Crystal record: Ba2Ge6Te7Se (Cm)

Ba2Ge6Te7Se was built from BaGe3Se4 (Pm) by replacing 87.5% of the Se by Te in an ordered pattern.

How was it computed?
GPAW relaxed the cell in PBEsol, with GPAW's PBE PAW data sets, plane waves to 450 eV, Gaussian smearing of 0.02 eV. That geometry also served for r2SCAN (VASP). A copy was also relaxed with the machine-learned potential PET-OMat-S.

Computing times, on virtual CPUs of a shared Intel Xeon server
Method | k-points | One run
PBEsol (GPAW) | 4×4×4 | 3.7 min on 8 CPUs
r2SCAN (VASP) | 4×4×4 | not given
HSE06 (VASP) | 3×3×3 | not given
PET-OMat-S | n/a | under 1 s on 1 CPU
One run is the wall time to compute the 16-atom cell from scratch, at fixed geometry with those k-points, plus any analysis of its bands, orbitals and charges, which differs between methods. Semilocal runs correct the energies, forces and stresses of HSE06 (VASP) for a coarse k-mesh, and a single run's time leaves them out.

An atom moved by 0.9 Å as the cell relaxed, so its bonds may not be those that it was built with. The cell's proportions changed by 25% as it relaxed. Spin-orbit coupling is left out of the properties listed below, though the crystal holds Te.

Where are the atoms?
data_Ba2Ge6Te7Se
_symmetry_space_group_name_H-M 'Cm'
_symmetry_Int_Tables_number 8
_cell_length_a 8.669
_cell_length_b 8.497
_cell_length_c 13.019
_cell_angle_alpha 90
_cell_angle_beta 99.61
_cell_angle_gamma 90
loop_
_atom_site_label
_atom_site_fract_x
_atom_site_fract_y
_atom_site_fract_z
Ge1 0.8204 0 0.4776
Ge2 0.3498 0 0.4755
Ge3 0.1745 0.2834 0.7015
Ge4 0.0151 0.2527 0.2489
Te1 0.7975 0 0.2362
Te2 0.2976 0 0.2322
Te3 0.4091 0 0.6887
Se1 0.8755 0 0.6839
Te4 0.2229 0.2512 0.9119
Te5 0.0916 0.2487 0.459
Ba1 0.9999 0 0.0199
Ba2 0.4996 0 0.0192

What does the calculation predict?
Band gap (eV): r2SCAN gives 0.71
Formation energy (eV/atom): PBEsol gives −0.458, PET-OMat-S gives −0.477
Volume per atom (Å³): PBEsol gives 29.55, PET-OMat-S gives 32.63
Bulk modulus (GPa): PET-OMat-S gives 21

What is known of its stability?
At 0 K, PET-OMat-S finds no imaginary vibration in a supercell of 64 atoms.